Relaxed structures: Ni5AuAgIn5

In Ni5AuAgIn5, every Ni atom was replaced by Co, Cu or Pd. Each began in the structure of Ni5AuAgIn5, and the atoms and the lattice relaxed within its symmetry.

Pd5AuAgIn5 (Cm), held on the lattice of Ni5AuAgIn5, relaxed in PBEsol (Quantum ESPRESSO):
{"group": "Cm", "cell": {"a": 8.947, "b": 5.329, "c": 8.714, "beta": 90.24}, "sites": [["Ag", "2a", 0.0029, 0.5, 0.9875], ["Au", "2a", 0.1666, 0.5, 0.2472], ["In", "2a", 0.0025, 0, 0.0746], ["In", "2a", 0.1785, 0.5, 0.7447], ["In", "2a", 0.323, 0, 0.7446], ["In", "2a", 0.3305, 0, 0.2499], ["In", "2a", 0.4969, 0.5, 0.4606], ["Pd", "2a", 0.4986, 0, 0.5047], ["Pd", "4b", 0.2473, 0.2497, 0.499], ["Pd", "4b", 0.2531, 0.2499, 0.9942]]}
